Relaxed structures: V3PN

Films of V3PN with (110) faces were cut to different thicknesses. Each has the bulk's composition, and bare surfaces. The in-plane lattice was held at the bulk's, and all atoms relaxed.

V3PN (Cmcm), relaxed in r2SCAN:
{"group": "Cmcm", "cell": {"a": 3.099, "b": 9.653, "c": 7.338}, "sites": [["N", "4a", 0, 0, 0], ["P", "4c", 0, 0.2523, 0.25], ["V", "4c", 0, 0.0661, 0.75], ["V", "8f", 0, 0.3653, 0.5512]]}

V3PN (Cmcm), relaxed in PBEsol:
{"group": "Cmcm", "cell": {"a": 3.076, "b": 9.585, "c": 7.319}, "sites": [["N", "4a", 0, 0, 0], ["P", "4c", 0, 0.2519, 0.25], ["V", "4c", 0, 0.065, 0.75], ["V", "8f", 0, 0.3662, 0.5509]]}

The (110) surface of V3PN (Cmcm), 5.9 Å film, relaxed in r2SCAN:
20
Lattice="7.3384 0 0 0 5.0691 0 0 0 18.0733" pbc="T T F"
P 1.835 3.465 6.515
V 3.991 4.447 6.748
V 7.017 4.447 6.748
N 0.054 1.006 7.57
N 3.615 1.006 7.57
V 5.504 1.345 7.637
V 1.835 0.321 7.867
P 5.504 3.634 8.2
V 0.449 2.677 8.505
V 3.22 2.677 8.505
V 4.118 0.162 9.568
V 6.89 0.162 9.568
P 1.835 4.274 9.873
V 5.504 2.519 10.206
V 1.835 1.495 10.436
N 3.723 1.834 10.503
N 7.285 1.834 10.503
V 0.321 3.461 11.326
V 3.348 3.461 11.326
P 5.504 4.443 11.558

The (110) surface of V3PN (Cmcm), 5.9 Å film, relaxed in PBEsol:
20
Lattice="7.3188 0 0 0 5.033 0 0 0 18.0733" pbc="T T F"
P 1.83 3.407 6.581
V 3.983 4.411 6.753
V 6.996 4.411 6.753
N 0.051 1.001 7.564
N 3.609 1.001 7.564
V 5.489 1.353 7.625
V 1.83 0.337 7.872
P 5.489 3.626 8.219
V 0.436 2.648 8.532
V 3.223 2.648 8.532
V 4.095 0.171 9.541
V 6.883 0.171 9.541
P 1.83 4.226 9.854
V 5.489 2.482 10.201
V 1.83 1.466 10.448
N 3.71 1.818 10.509
N 7.268 1.818 10.509
V 0.323 3.441 11.321
V 3.336 3.441 11.321
P 5.489 4.445 11.492

The (110) surface of V3PN (Cmcm), 8.8 Å film, relaxed in r2SCAN:
30
Lattice="7.3384 0 0 0 5.0691 0 0 0 21.0018" pbc="T T F"
P 1.835 3.466 6.534
V 4.009 4.445 6.712
V 6.999 4.445 6.712
N 0.047 1.016 7.538
N 3.622 1.016 7.538
V 5.504 1.336 7.611
V 1.835 0.394 7.805
P 5.504 3.629 8.203
V 0.413 2.648 8.566
V 3.256 2.648 8.566
V 4.068 0.189 9.479
V 6.939 0.189 9.479
P 1.835 4.226 9.741
V 5.504 2.525 10.24
N 0 1.893 10.501
N 3.669 1.893 10.501
V 1.835 1.261 10.762
P 5.504 4.628 11.261
V 0.399 3.597 11.523
V 3.27 3.597 11.523
V 4.082 1.137 12.436
V 6.925 1.137 12.436
P 1.835 0.157 12.799
V 5.504 3.391 13.197
V 1.835 2.449 13.391
N 3.717 2.77 13.464
N 7.291 2.77 13.464
V 0.339 4.409 14.29
V 3.33 4.409 14.29
P 5.504 0.32 14.468

The (110) surface of V3PN (Cmcm), 8.8 Å film, relaxed in PBEsol:
30
Lattice="7.3188 0 0 0 5.033 0 0 0 21.0018" pbc="T T F"
P 1.83 3.406 6.628
V 3.997 4.416 6.733
V 6.981 4.416 6.733
N 0.042 1.016 7.537
N 3.618 1.016 7.537
V 5.489 1.355 7.605
V 1.83 0.426 7.821
P 5.489 3.618 8.227
V 0.405 2.602 8.609
V 3.254 2.602 8.609
V 4.053 0.188 9.467
V 6.925 0.188 9.467
P 1.83 4.186 9.744
V 5.489 2.501 10.25
N 0 1.879 10.501
N 3.659 1.879 10.501
V 1.83 1.257 10.752
P 5.489 4.606 11.258
V 0.393 3.571 11.535
V 3.266 3.571 11.535
V 4.064 1.157 12.393
V 6.914 1.157 12.393
P 1.83 0.14 12.775
V 5.489 3.332 13.181
V 1.83 2.403 13.397
N 3.701 2.743 13.465
N 7.277 2.743 13.465
V 0.338 4.375 14.269
V 3.321 4.375 14.269
P 5.489 0.353 14.374

The (110) surface of V3PN (Cmcm), 11.7 Å film, relaxed in r2SCAN:
40
Lattice="7.3384 0 0 0 5.0691 0 0 0 23.9302" pbc="T T F"
P 1.835 3.447 6.54
V 4.008 4.443 6.691
V 6.999 4.443 6.691
N 0.048 1.004 7.522
N 3.621 1.004 7.522
V 5.504 1.332 7.583
V 1.835 0.375 7.806
P 5.504 3.628 8.181
V 0.389 2.632 8.555
V 3.28 2.632 8.555
V 4.06 0.18 9.474
V 6.947 0.18 9.474
P 1.835 4.202 9.752
V 5.504 2.549 10.234
N 3.678 1.906 10.463
N 7.33 1.906 10.463
V 1.835 1.336 10.679
P 5.504 4.621 11.254
V 0.382 3.592 11.6
V 3.287 3.592 11.6
V 4.051 1.14 12.331
V 6.957 1.14 12.331
P 1.835 0.111 12.676
V 5.504 3.396 13.252
N 0.008 2.826 13.467
N 3.661 2.826 13.467
V 1.835 2.183 13.697
P 5.504 0.53 14.179
V 0.391 4.552 14.457
V 3.278 4.552 14.457
V 4.058 2.1 15.375
V 6.949 2.1 15.375
P 1.835 1.104 15.749
V 5.504 4.357 16.124
V 1.835 3.4 16.348
N 3.717 3.728 16.408
N 7.29 3.728 16.408
V 0.339 0.289 17.239
V 3.33 0.289 17.239
P 5.504 1.285 17.39

The (110) surface of V3PN (Cmcm), 11.7 Å film, relaxed in PBEsol:
40
Lattice="7.3188 0 0 0 5.033 0 0 0 23.9302" pbc="T T F"
P 1.83 3.395 6.64
V 3.996 4.418 6.724
V 6.982 4.418 6.724
N 0.043 1.009 7.538
N 3.616 1.009 7.538
V 5.489 1.348 7.596
V 1.83 0.409 7.836
P 5.489 3.62 8.216
V 0.385 2.601 8.601
V 3.274 2.601 8.601
V 4.045 0.182 9.481
V 6.933 0.182 9.481
P 1.83 4.171 9.771
V 5.489 2.524 10.249
N 3.67 1.893 10.474
N 7.308 1.893 10.474
V 1.83 1.343 10.678
P 5.489 4.592 11.262
V 0.378 3.558 11.611
V 3.281 3.558 11.611
V 4.038 1.141 12.319
V 6.941 1.141 12.319
P 1.83 0.106 12.668
V 5.489 3.355 13.253
N 0.011 2.806 13.456
N 3.649 2.806 13.456
V 1.83 2.174 13.681
P 5.489 0.528 14.159
V 0.386 4.516 14.449
V 3.274 4.516 14.449
V 4.045 2.097 15.329
V 6.933 2.097 15.329
P 1.83 1.078 15.715
V 5.489 4.289 16.095
V 1.83 3.351 16.334
N 3.703 3.689 16.393
N 7.275 3.689 16.393
V 0.336 0.28 17.206
V 3.323 0.28 17.206
P 5.489 1.304 17.29
